Relaxed structures: LiNbO3

In LiNbO3, one Li atom in 8 was replaced by K, Ni or Hg. All runs used one cell of 40 atoms, in which the atoms and the lattice relaxed.

LiNbO3 (R-3), relaxed in r2SCAN+rVV10:
{"group": "R-3", "cell": {"a": 5.193, "c": 14.092}, "sites": [["Li", "6c", 0, 0, 0.143], ["Nb", "6c", 0, 0, 0.3565], ["O", "18f", 0.0168, 0.3771, 0.9217]]}

K substituting for Li in LiNbO3 (R-3), 1 in 8, relaxed in r2SCAN:
{"group": "R3", "cell": {"a": 10.547, "c": 14.654}, "sites": [["K", "3a", 0, 0, 0.8662], ["Li", "3a", 0, 0, 0.1437], ["Li", "9b", 0.0033, 0.4832, 0.8593], ["Li", "9b", 0.0139, 0.5073, 0.1453], ["Nb", "3a", 0, 0, 0.3552], ["Nb", "3a", 0, 0, 0.6383], ["Nb", "9b", 0.1623, 0.3338, 0.6881], ["Nb", "9b", 0.166, 0.8277, 0.982], ["O", "9b", 0.0044, 0.8203, 0.0728], ["O", "9b", 0.0072, 0.3161, 0.082], ["O", "9b", 0.0127, 0.8513, 0.7331], ["O", "9b", 0.0221, 0.1725, 0.5861], ["O", "9b", 0.0307, 0.6715, 0.588], ["O", "9b", 0.123, 0.45, 0.5912], ["O", "9b", 0.1552, 0.0152, 0.2601], ["O", "9b", 0.1738, 0.1502, 0.4108]]}

K substituting for Li in LiNbO3 (R-3), 1 in 8, relaxed in PBEsol:
{"group": "R3", "cell": {"a": 10.512, "c": 14.609}, "sites": [["K", "3a", 0, 0, 0.8661], ["Li", "3a", 0, 0, 0.1442], ["Li", "9b", 0.0033, 0.4852, 0.8591], ["Li", "9b", 0.0136, 0.5061, 0.1453], ["Nb", "3a", 0, 0, 0.355], ["Nb", "3a", 0, 0, 0.6388], ["Nb", "9b", 0.1633, 0.3338, 0.6873], ["Nb", "9b", 0.1668, 0.8287, 0.9827], ["O", "9b", 0.0052, 0.8205, 0.0733], ["O", "9b", 0.0073, 0.3152, 0.0817], ["O", "9b", 0.0122, 0.8514, 0.7333], ["O", "9b", 0.0227, 0.1731, 0.5859], ["O", "9b", 0.031, 0.6717, 0.5883], ["O", "9b", 0.1234, 0.4498, 0.5904], ["O", "9b", 0.1549, 0.0148, 0.2601], ["O", "9b", 0.1743, 0.1499, 0.4114]]}

K substituting for Li in LiNbO3 (R-3), 1 in 8, relaxed in r2SCAN+rVV10:
{"group": "R3", "cell": {"a": 10.514, "c": 14.477}, "sites": [["K", "3a", 0, 0, 0.8683], ["Li", "3a", 0, 0, 0.1438], ["Li", "9b", 0.0019, 0.4889, 0.8595], ["Li", "9b", 0.0106, 0.5044, 0.1444], ["Nb", "3a", 0, 0, 0.3566], ["Nb", "3a", 0, 0, 0.6389], ["Nb", "9b", 0.1627, 0.3335, 0.6882], ["Nb", "9b", 0.1672, 0.8284, 0.9813], ["O", "9b", 0.0052, 0.8221, 0.0727], ["O", "9b", 0.0072, 0.3165, 0.0822], ["O", "9b", 0.0111, 0.8497, 0.7345], ["O", "9b", 0.0217, 0.1725, 0.586], ["O", "9b", 0.0287, 0.6711, 0.587], ["O", "9b", 0.1229, 0.449, 0.5896], ["O", "9b", 0.154, 0.013, 0.2598], ["O", "9b", 0.1747, 0.151, 0.4121]]}

Ni substituting for Li in LiNbO3 (R-3), 1 in 8, spin-polarized, relaxed in r2SCAN:
{"group": "R3", "cell": {"a": 10.405, "c": 14.165}, "sites": [["Li", "3a", 0, 0, 0.1427], ["Li", "9b", 0.0018, 0.5022, 0.8571], ["Li", "9b", 0.0048, 0.5019, 0.1414], ["Nb", "3a", 0, 0, 0.3556], ["Nb", "3a", 0, 0, 0.6423], ["Nb", "9b", 0.165, 0.3336, 0.9777], ["Nb", "9b", 0.1664, 0.8313, 0.689], ["Ni", "3a", 0, 0, 0.8501], ["O", "9b", 0.0084, 0.8193, 0.0791], ["O", "9b", 0.0085, 0.3205, 0.0776], ["O", "9b", 0.0146, 0.8575, 0.7469], ["O", "9b", 0.0195, 0.6741, 0.591], ["O", "9b", 0.023, 0.1758, 0.5885], ["O", "9b", 0.1591, 0.0138, 0.2548], ["O", "9b", 0.161, 0.4863, 0.5888], ["O", "9b", 0.1741, 0.1527, 0.4111]]}

Ni substituting for Li in LiNbO3 (R-3), 1 in 8, spin-polarized, relaxed in PBEsol:
{"group": "R3", "cell": {"a": 10.373, "c": 14.108}, "sites": [["Li", "3a", 0, 0, 0.1422], ["Li", "9b", 0.0009, 0.5013, 0.857], ["Li", "9b", 0.0033, 0.5024, 0.1418], ["Nb", "3a", 0, 0, 0.3548], ["Nb", "3a", 0, 0, 0.6454], ["Nb", "9b", 0.0003, 0.4992, 0.6446], ["Nb", "9b", 0.1669, 0.8321, 0.6884], ["Ni", "3a", 0, 0, 0.8506], ["O", "9b", 0.009, 0.8196, 0.0787], ["O", "9b", 0.009, 0.3206, 0.0777], ["O", "9b", 0.0147, 0.8564, 0.7477], ["O", "9b", 0.0203, 0.6751, 0.5901], ["O", "9b", 0.023, 0.1755, 0.589], ["O", "9b", 0.1589, 0.0141, 0.2545], ["O", "9b", 0.1608, 0.4859, 0.5885], ["O", "9b", 0.1747, 0.1528, 0.411]]}

Ni substituting for Li in LiNbO3 (R-3), 1 in 8, spin-polarized, relaxed in r2SCAN+rVV10:
{"group": "R3", "cell": {"a": 10.372, "c": 14.05}, "sites": [["Li", "3a", 0, 0, 0.1428], ["Li", "9b", 0.0015, 0.5017, 0.8571], ["Li", "9b", 0.0043, 0.502, 0.1415], ["Nb", "3a", 0, 0, 0.356], ["Nb", "3a", 0, 0, 0.6417], ["Nb", "9b", 0.1651, 0.3338, 0.9775], ["Nb", "9b", 0.1664, 0.8313, 0.6893], ["Ni", "3a", 0, 0, 0.8503], ["O", "9b", 0.0087, 0.3213, 0.0783], ["O", "9b", 0.0089, 0.8204, 0.0795], ["O", "9b", 0.0134, 0.8569, 0.7472], ["O", "9b", 0.0191, 0.6744, 0.5903], ["O", "9b", 0.0224, 0.1763, 0.5879], ["O", "9b", 0.1585, 0.0126, 0.2544], ["O", "9b", 0.1615, 0.4864, 0.5883], ["O", "9b", 0.1746, 0.1536, 0.4117]]}

Hg substituting for Li in LiNbO3 (R-3), 1 in 8, spin-polarized, relaxed in r2SCAN:
{"group": "R3", "cell": {"a": 10.536, "c": 14.63}, "sites": [["Hg", "3a", 0, 0, 0.8673], ["Li", "3a", 0, 0, 0.1416], ["Li", "9b", 0.0022, 0.489, 0.8595], ["Li", "9b", 0.0077, 0.5023, 0.1441], ["Nb", "3a", 0, 0, 0.3557], ["Nb", "3a", 0, 0, 0.638], ["Nb", "9b", 0.1646, 0.3338, 0.6879], ["Nb", "9b", 0.1673, 0.8286, 0.9823], ["O", "9b", 0.0056, 0.8202, 0.0737], ["O", "9b", 0.0057, 0.3155, 0.0809], ["O", "9b", 0.0108, 0.8503, 0.7339], ["O", "9b", 0.0227, 0.1731, 0.5862], ["O", "9b", 0.0271, 0.6702, 0.5889], ["O", "9b", 0.1283, 0.4539, 0.5901], ["O", "9b", 0.1554, 0.0139, 0.2604], ["O", "9b", 0.1741, 0.15, 0.4114]]}

Hg substituting for Li in LiNbO3 (R-3), 1 in 8, spin-polarized, relaxed in PBEsol:
{"group": "R3", "cell": {"a": 10.495, "c": 14.569}, "sites": [["Hg", "3a", 0, 0, 0.8663], ["Li", "3a", 0, 0, 0.1418], ["Li", "9b", 0.0023, 0.4917, 0.8593], ["Li", "9b", 0.0069, 0.5014, 0.144], ["Nb", "3a", 0, 0, 0.3553], ["Nb", "3a", 0, 0, 0.6385], ["Nb", "9b", 0.1656, 0.3338, 0.6871], ["Nb", "9b", 0.1679, 0.8295, 0.9831], ["O", "9b", 0.0058, 0.3151, 0.0805], ["O", "9b", 0.0063, 0.8204, 0.0744], ["O", "9b", 0.01, 0.8505, 0.7343], ["O", "9b", 0.0233, 0.174, 0.5861], ["O", "9b", 0.0274, 0.6706, 0.589], ["O", "9b", 0.1307, 0.4559, 0.5894], ["O", "9b", 0.1553, 0.0134, 0.2603], ["O", "9b", 0.1745, 0.15, 0.4119]]}

Hg substituting for Li in LiNbO3 (R-3), 1 in 8, spin-polarized, relaxed in r2SCAN+rVV10:
{"group": "R3", "cell": {"a": 10.504, "c": 14.45}, "sites": [["Hg", "3a", 0, 0, 0.8692], ["Li", "3a", 0, 0, 0.1421], ["Li", "9b", 0.0017, 0.4935, 0.8597], ["Li", "9b", 0.0067, 0.5011, 0.1436], ["Nb", "3a", 0, 0, 0.3565], ["Nb", "3a", 0, 0, 0.6384], ["Nb", "9b", 0.1646, 0.3335, 0.6881], ["Nb", "9b", 0.1679, 0.8289, 0.9817], ["O", "9b", 0.0061, 0.3163, 0.0812], ["O", "9b", 0.0062, 0.8215, 0.0739], ["O", "9b", 0.0095, 0.8493, 0.7352], ["O", "9b", 0.0221, 0.1732, 0.586], ["O", "9b", 0.0259, 0.6704, 0.5879], ["O", "9b", 0.1285, 0.4536, 0.5885], ["O", "9b", 0.1546, 0.0125, 0.2598], ["O", "9b", 0.1747, 0.1509, 0.4123]]}
